Relaxed structures: Al6As5P

Films of Al6As5P with (010) faces were cut to different thicknesses. Each has the bulk's composition, and bare surfaces. Indices refer to the conventional cell of the ordered crystal (Cm). On the cubic axes of the simpler crystal in which P and As aren't told apart, (010) is of the type {110}. The in-plane lattice was held at the bulk's, and all atoms relaxed.

The (010) surface of Al6As5P (Cm), 6.0 Å film, relaxed in PBE (VASP):
12
Lattice="6.9717 0 0 -2.322 6.574 0 0 0 17.0352" pbc="T T F"
As 6.955 0 6.279
As 2.319 3.303 6.279
Al 2.142 0.951 6.902
Al 4.492 4.22 6.95
Al 6.03 0.728 8.518
P -0.997 3.171 8.518
Al 1.325 3.933 8.518
As 1.343 6.447 8.518
Al 2.142 0.951 10.133
Al 4.492 4.22 10.085
As 6.955 0 10.756
As 2.319 3.303 10.756

The (010) surface of Al6As5P (Cm), 12.1 Å film, relaxed in PBE (VASP):
24
Lattice="6.9717 0 0 -2.322 6.574 0 0 0 23.0708" pbc="T T F"
As 6.91 0.029 6.288
As 2.279 3.333 6.259
Al 2.049 1.021 6.997
Al 4.388 4.288 7.063
Al 5.908 0.813 8.423
Al 1.203 4.02 8.393
P -1.073 3.225 8.538
As 1.262 6.504 8.541
As 2.39 3.243 10.458
Al 4.754 4.032 10.51
As -2.257 6.527 10.497
Al 2.409 0.766 10.573
Al 1.248 4.053 12.498
Al 5.915 0.745 12.561
As -1.096 3.24 12.574
As 1.229 6.53 12.613
As 2.423 3.217 14.53
P -2.234 6.512 14.533
Al 4.747 4.1 14.648
Al 2.364 0.733 14.678
Al 5.549 1.001 16.008
Al 0.888 4.308 16.074
As 3.44 0.046 16.811
As 5.749 3.316 16.783

The (010) surface of Al6As5P (Cm), 18.1 Å film, relaxed in PBE (VASP):
36
Lattice="6.9717 0 0 -2.322 6.574 0 0 0 29.1065" pbc="T T F"
As 6.882 0.048 6.29
As 2.252 3.353 6.261
Al 2.025 1.038 6.985
Al 4.364 4.304 7.058
Al 5.886 0.828 8.431
Al 1.18 4.036 8.4
P -1.097 3.242 8.535
As 1.238 6.521 8.525
Al 2.379 0.786 10.546
As 2.362 3.263 10.471
Al 4.725 4.053 10.499
As -2.286 6.547 10.513
As -1.109 3.248 12.548
Al 1.223 4.072 12.521
Al 5.887 0.764 12.59
As 1.218 6.54 12.565
Al 2.314 0.771 14.553
As 2.375 3.252 14.553
Al 4.696 4.133 14.553
P -2.272 6.539 14.553
Al 5.887 0.764 16.517
As 1.218 6.54 16.542
As -1.109 3.248 16.558
Al 1.223 4.072 16.585
Al 2.379 0.786 18.561
As 2.362 3.263 18.635
Al 4.725 4.053 18.607
As -2.286 6.547 18.594
P -1.097 3.242 20.572
As 1.238 6.521 20.582
Al 5.886 0.828 20.675
Al 1.18 4.036 20.707
Al 4.364 4.304 22.048
Al 2.025 1.038 22.121
As 6.882 0.048 22.817
As 2.252 3.353 22.845
